Relaxed structures: CaTiO3

A uniaxial stress strained CaTiO3 along [001]. Positive strain is tensile. The atoms and the rest of the lattice relaxed, so that the only stress is the imposed one.

CaTiO3 (I4/mcm), unstable to distortion according to a learned potential, relaxed in SCAN (VASP):
{"group": "I4/mcm", "cell": {"a": 5.362, "c": 7.783}, "sites": [["Ca", "4b", 0, 0.5, 0.25], ["O", "4a", 0, 0, 0.25], ["O", "8h", 0.192, 0.308, 0.5], ["Ti", "4c", 0, 0, 0]]}

CaTiO3 (I4/mcm), -0.75% uniaxial strain along [001], relaxed in HSE06 (VASP):
{"group": "I4/mcm", "cell": {"a": 5.374, "c": 7.696}, "sites": [["Ca", "4b", 0, 0.5, 0.25], ["O", "4a", 0, 0, 0.25], ["O", "8h", 0.195, 0.305, 0.5], ["Ti", "4c", 0, 0, 0]]}

CaTiO3 (I4/mcm), -0.75% uniaxial strain along [001], relaxed in PBEsol (VASP):
{"group": "I4/mcm", "cell": {"a": 5.357, "c": 7.705}, "sites": [["Ca", "4b", 0, 0.5, 0.25], ["O", "4a", 0, 0, 0.25], ["O", "8h", 0.1905, 0.3095, 0.5], ["Ti", "4c", 0, 0, 0]]}

CaTiO3 (I4/mcm), -0.75% uniaxial strain along [001], relaxed in r2SCAN (VASP):
{"group": "I4/mcm", "cell": {"a": 5.385, "c": 7.736}, "sites": [["Ca", "4b", 0, 0.5, 0.25], ["O", "4a", 0, 0, 0.25], ["O", "8h", 0.1928, 0.3072, 0.5], ["Ti", "4c", 0, 0, 0]]}

CaTiO3 (I4/mcm), -0.75% uniaxial strain along [001], relaxed in SCAN (VASP):
{"group": "I4/mcm", "cell": {"a": 5.374, "c": 7.724}, "sites": [["Ca", "4b", 0, 0.5, 0.25], ["O", "4a", 0, 0, 0.25], ["O", "8h", 0.1928, 0.3072, 0.5], ["Ti", "4c", 0, 0, 0]]}

CaTiO3 (I4/mcm), -1.5% uniaxial strain along [001], relaxed in HSE06 (VASP):
{"group": "I4/mcm", "cell": {"a": 5.387, "c": 7.638}, "sites": [["Ca", "4b", 0, 0.5, 0.25], ["O", "4a", 0, 0, 0.25], ["O", "8h", 0.1958, 0.3042, 0.5], ["Ti", "4c", 0, 0, 0]]}

CaTiO3 (I4/mcm), -1.5% uniaxial strain along [001], relaxed in PBEsol (VASP):
{"group": "I4/mcm", "cell": {"a": 5.37, "c": 7.647}, "sites": [["Ca", "4b", 0, 0.5, 0.25], ["O", "4a", 0, 0, 0.25], ["O", "8h", 0.1913, 0.3087, 0.5], ["Ti", "4c", 0, 0, 0]]}

CaTiO3 (I4/mcm), -1.5% uniaxial strain along [001], relaxed in r2SCAN (VASP):
{"group": "I4/mcm", "cell": {"a": 5.397, "c": 7.677}, "sites": [["Ca", "4b", 0, 0.5, 0.25], ["O", "4a", 0, 0, 0.25], ["O", "8h", 0.1937, 0.3063, 0.5], ["Ti", "4c", 0, 0, 0]]}

CaTiO3 (I4/mcm), -1.5% uniaxial strain along [001], relaxed in SCAN (VASP):
{"group": "I4/mcm", "cell": {"a": 5.387, "c": 7.666}, "sites": [["Ca", "4b", 0, 0.5, 0.25], ["O", "4a", 0, 0, 0.25], ["O", "8h", 0.1937, 0.3063, 0.5], ["Ti", "4c", 0, 0, 0]]}

CaTiO3 (I4/mcm), -2.25% uniaxial strain along [001], relaxed in HSE06 (VASP):
{"group": "I4/mcm", "cell": {"a": 5.4, "c": 7.58}, "sites": [["Ca", "4b", 0, 0.5, 0.25], ["O", "4a", 0, 0, 0.25], ["O", "8h", 0.1967, 0.3033, 0.5], ["Ti", "4c", 0, 0, 0]]}

CaTiO3 (I4/mcm), -2.25% uniaxial strain along [001], relaxed in PBEsol (VASP):
{"group": "I4/mcm", "cell": {"a": 5.383, "c": 7.589}, "sites": [["Ca", "4b", 0, 0.5, 0.25], ["O", "4a", 0, 0, 0.25], ["O", "8h", 0.1922, 0.3078, 0.5], ["Ti", "4c", 0, 0, 0]]}

CaTiO3 (I4/mcm), -2.25% uniaxial strain along [001], relaxed in r2SCAN (VASP):
{"group": "I4/mcm", "cell": {"a": 5.41, "c": 7.619}, "sites": [["Ca", "4b", 0, 0.5, 0.25], ["O", "4a", 0, 0, 0.25], ["O", "8h", 0.1945, 0.3055, 0.5], ["Ti", "4c", 0, 0, 0]]}

CaTiO3 (I4/mcm), -2.25% uniaxial strain along [001], relaxed in SCAN (VASP):
{"group": "I4/mcm", "cell": {"a": 5.4, "c": 7.608}, "sites": [["Ca", "4b", 0, 0.5, 0.25], ["O", "4a", 0, 0, 0.25], ["O", "8h", 0.1947, 0.3053, 0.5], ["Ti", "4c", 0, 0, 0]]}

CaTiO3 (I4/mcm), -2.25% uniaxial strain along [001], other dimensions held, relaxed in HSE06 (VASP):
{"group": "I4/mcm", "cell": {"a": 5.362, "c": 7.58}, "sites": [["Ca", "4b", 0, 0.5, 0.25], ["O", "4a", 0, 0, 0.25], ["O", "8h", 0.1951, 0.3049, 0.5], ["Ti", "4c", 0, 0, 0]]}

CaTiO3 (I4/mcm), -2.25% uniaxial strain along [001], other dimensions held, relaxed in PBEsol (VASP):
{"group": "I4/mcm", "cell": {"a": 5.345, "c": 7.589}, "sites": [["Ca", "4b", 0, 0.5, 0.25], ["O", "4a", 0, 0, 0.25], ["O", "8h", 0.1906, 0.3094, 0.5], ["Ti", "4c", 0, 0, 0]]}

CaTiO3 (I4/mcm), -2.25% uniaxial strain along [001], other dimensions held, relaxed in r2SCAN (VASP):
{"group": "I4/mcm", "cell": {"a": 5.372, "c": 7.619}, "sites": [["Ca", "4b", 0, 0.5, 0.25], ["O", "4a", 0, 0, 0.25], ["O", "8h", 0.193, 0.307, 0.5], ["Ti", "4c", 0, 0, 0]]}

CaTiO3 (I4/mcm), -2.25% uniaxial strain along [001], other dimensions held, relaxed in SCAN (VASP):
{"group": "I4/mcm", "cell": {"a": 5.362, "c": 7.608}, "sites": [["Ca", "4b", 0, 0.5, 0.25], ["O", "4a", 0, 0, 0.25], ["O", "8h", 0.1931, 0.3069, 0.5], ["Ti", "4c", 0, 0, 0]]}
